Relaxed structures: ZnIn2Se4

In strained ZnIn2Se4, one Zn atom in 5 was replaced by Mg, Al or Ga. All runs used one cell of 35 atoms, in which the atoms and the lattice normal to the strained plane relaxed.

ZnIn2Se4 (I-4), under +0.75% of biaxial strain in the (001) plane, relaxed in PBEsol:
{"group": "I-4", "cell": {"a": 5.718, "c": 11.412}, "sites": [["In", "2b", 0, 0, 0.5], ["In", "2c", 0, 0.5, 0.25], ["Se", "8g", 0.2128, 0.2651, 0.8675], ["Zn", "2a", 0, 0, 0]]}

ZnIn2Se4 (I-4), under +0.75% of biaxial strain in the (001) plane, relaxed in r2SCAN+D3(BJ):
{"group": "I-4", "cell": {"a": 5.718, "c": 11.511}, "sites": [["In", "2b", 0, 0, 0.5], ["In", "2c", 0, 0.5, 0.25], ["Se", "8g", 0.2164, 0.2626, 0.8688], ["Zn", "2a", 0, 0, 0]]}

Mg substituting for Zn in ZnIn2Se4 (I-4), under +0.75% of biaxial strain in the (001) plane, 1 in 5, relaxed in PBEsol:
{"group": "I-4", "cell": {"a": 12.786, "c": 11.482}, "sites": [["In", "2b", 0, 0, 0.5], ["In", "2c", 0, 0.5, 0.25], ["In", "8g", 0.0992, 0.6982, 0.0005], ["In", "8g", 0.1005, 0.2024, 0.7485], ["Mg", "2a", 0, 0, 0], ["Se", "8g", 0.0365, 0.3643, 0.6307], ["Se", "8g", 0.0379, 0.8388, 0.3676], ["Se", "8g", 0.0623, 0.3365, 0.1332], ["Se", "8g", 0.0658, 0.8552, 0.8619], ["Se", "8g", 0.2365, 0.239, 0.3684], ["Zn", "8g", 0.101, 0.7006, 0.4994]]}

Al substituting for Zn in ZnIn2Se4 (I-4), under +0.75% of biaxial strain in the (001) plane, 1 in 5, relaxed in PBEsol:
{"group": "I-4", "cell": {"a": 12.786, "c": 11.514}, "sites": [["Al", "2a", 0, 0, 0], ["In", "2b", 0, 0, 0.5], ["In", "2c", 0, 0.5, 0.25], ["In", "8g", 0.101, 0.697, 0.003], ["In", "8g", 0.1034, 0.199, 0.7474], ["Se", "8g", 0.0348, 0.8371, 0.3684], ["Se", "8g", 0.0379, 0.3629, 0.6342], ["Se", "8g", 0.0607, 0.8633, 0.8706], ["Se", "8g", 0.063, 0.3373, 0.1327], ["Se", "8g", 0.2362, 0.7635, 0.6329], ["Zn", "8g", 0.099, 0.6995, 0.5005]]}

Ga substituting for Zn in ZnIn2Se4 (I-4), under +0.75% of biaxial strain in the (001) plane, 1 in 5, relaxed in PBEsol:
{"group": "I-4", "cell": {"a": 12.786, "c": 11.504}, "sites": [["Ga", "2a", 0, 0, 0], ["In", "2b", 0, 0, 0.5], ["In", "2c", 0, 0.5, 0.25], ["In", "8g", 0.1006, 0.6966, 0.0026], ["In", "8g", 0.102, 0.2, 0.7474], ["Se", "8g", 0.0357, 0.8377, 0.3682], ["Se", "8g", 0.0367, 0.3634, 0.6333], ["Se", "8g", 0.0625, 0.8616, 0.8689], ["Se", "8g", 0.0629, 0.3368, 0.1332], ["Se", "8g", 0.2368, 0.2369, 0.3668], ["Zn", "8g", 0.1, 0.6997, 0.5]]}

Ga substituting for Zn in ZnIn2Se4 (I-4), under +0.75% of biaxial strain in the (001) plane, 1 in 5, relaxed in r2SCAN+D3(BJ):
{"group": "I-4", "cell": {"a": 12.786, "c": 11.612}, "sites": [["Ga", "2a", 0, 0, 0], ["In", "2b", 0, 0, 0.5], ["In", "2c", 0, 0.5, 0.25], ["In", "8g", 0.1007, 0.6966, 0.0027], ["In", "8g", 0.1018, 0.2, 0.7474], ["Se", "8g", 0.0374, 0.8386, 0.3696], ["Se", "8g", 0.0376, 0.3618, 0.6318], ["Se", "8g", 0.0604, 0.861, 0.8709], ["Se", "8g", 0.062, 0.3385, 0.1319], ["Se", "8g", 0.2379, 0.7613, 0.6319], ["Zn", "8g", 0.1, 0.6997, 0.5]]}
